PtRu2NiSi4 (Pm)

PtRu2NiSi4 was derived from PtPd2NiSi4 (Pm; itself made from PtSi by substitution) by replacing Pd by Ru.

Method
Structure relaxed by PBEsol in the program VASP. Relaxed separately: the machine-learned potential PET-OMat-S.

Computing times, on virtual CPUs of a shared server
Method | k-points | One run
PBEsol (VASP) | 7×10×6 | 2.7 min on 2 CPUs
PET-OMat-S | n/a | under 1 s on 1 CPU
One run is the wall time to compute the 8-atom cell from scratch, at fixed geometry with those k-points, plus any analysis of its bands, orbitals and charges, which differs between methods.

The properties listed below are for a state with no moment on Ni.

Properties
Method | Formation energy (eV/atom) | Volume per atom (Å³) | Bulk modulus (GPa)
PBEsol | −0.699 | 13.30 | n/a
PET-OMat-S | −0.601 | 13.68 | 194

It has no band gap in PBEsol.

Stability
At 0 K, PET-OMat-S finds no imaginary vibration in a supercell of 16 atoms.

Structure
The crystal is monoclinic (Pm). Its primitive cell in JSON:
{"lattice_angstrom": [[0.0, 5.493, -0.002], [3.0843, 0.0, 0.0], [0.0, 0.0227, -6.2799]], "species": ["Si", "Si", "Si", "Si", "Ni", "Ru", "Ru", "Pt"], "fractional": [[0.6799, 0.0, 0.0688], [0.3225, 0.5, 0.9482], [0.1911, 0.0, 0.4361], [0.8099, 0.5, 0.55], [0.4962, 0.5, 0.2981], [0.5028, 0.0, 0.6962], [0.9965, 0.5, 0.2022], [0.0012, 0.0, 0.8003]]}